Relaxed structures: Fe

Films of Fe with (001) faces were cut to different thicknesses. Each has the bulk's composition, and bare surfaces. The in-plane lattice was held at the bulk's, and all atoms relaxed.

The (001) surface of Fe (Fm-3m), 11.9 Å film, relaxed in PBEsol (VASP) (doubtful):
7
Lattice="2.4061 0 0 0 2.4061 0 0 0 23.207" pbc="T T F"
Fe 1.203 1.203 6.573
Fe 0 0 8.168
Fe 1.203 1.203 9.92
Fe 0 0 11.604
Fe 1.203 1.203 13.287
Fe 0 0 15.039
Fe 1.203 1.203 16.634

The (001) surface of Fe (Fm-3m), 15.3 Å film, relaxed in PBEsol (VASP) (doubtful):
9
Lattice="2.4061 0 0 0 2.4061 0 0 0 26.6093" pbc="T T F"
Fe 1.203 1.203 6.574
Fe 0 0 8.162
Fe 1.203 1.203 9.925
Fe 0 0 11.591
Fe 1.203 1.203 13.305
Fe 0 0 15.019
Fe 1.203 1.203 16.684
Fe 0 0 18.448
Fe 1.203 1.203 20.035
